Crystal record: TaNi3Pd3Al (Fmm2)

TaNi3Pd3Al was derived from TaPd6Al (P4/mmm) by replacing 50% of the Pd by Ni in an ordered pattern.

Structure relaxed by r2SCAN in the program VASP. Relaxed separately: PBEsol (VASP) and the machine-learned potential PET-OMat-S.

Computing times, on virtual CPUs of a shared Intel Xeon server
Method | k-points | One run
r2SCAN (VASP) | 6×6×6 | 3.9 min on 16 CPUs
PBEsol (VASP) | 6×6×6 | 3 min on 4 CPUs
PET-OMat-S | n/a | under 1 s on 1 CPU
One run is the wall time to compute the 16-atom cell from scratch, at fixed geometry with those k-points, plus any analysis of its bands, orbitals and charges, which differs between methods.

The properties listed below are for a state with no moment on Ni. The density of states is a broadened average over interpolated bands, and can be 20% or more from the value at the Fermi level itself.

The crystal is orthorhombic (Fmm2). Its primitive cell in extended XYZ format, in Å:
16
Lattice="0 -0.006 5.3193 0 -5.3193 0.006 7.5066 2.6627 -2.6627" pbc="T T T"
Al 3.753 0 0
Al 3.753 -2.663 2.663
Ni 0.03 -2.66 0.003
Ni 3.732 -0.003 2.66
Ni 5.653 1.315 1.342
Ni 5.653 -1.315 -1.342
Ni 1.851 -3.987 4.001
Ni 1.851 -1.338 1.324
Pd 7.474 -2.66 0.003
Pd 3.778 -2.66 0.003
Pd 1.906 -4 1.343
Pd 1.906 -1.326 3.982
Pd 5.602 1.272 -1.39
Pd 5.602 -1.273 1.39
Ta 0 0 0
Ta 0 -2.663 2.663

Property | r2SCAN | PBEsol | PET-OMat-S
Formation energy (eV/atom) | −0.450 | −0.495 | −0.466
Volume per atom (Å³) | 13.28 | 13.08 | 13.58
Bulk modulus (GPa) | n/a | n/a | 187
Density of states within 0.4 eV of E_F (states/eV per atom) | 0.28 | 0.29 | n/a

It has no band gap in r2SCAN, and the states at the Fermi level are mainly Ni d and Pd d.

At 0 K, PET-OMat-S finds no imaginary vibration in a supercell of 64 atoms. Its r2SCAN energy of mixing from TaPd6Al and TaNi6Al in the P4/mmm structure is +56 meV/atom.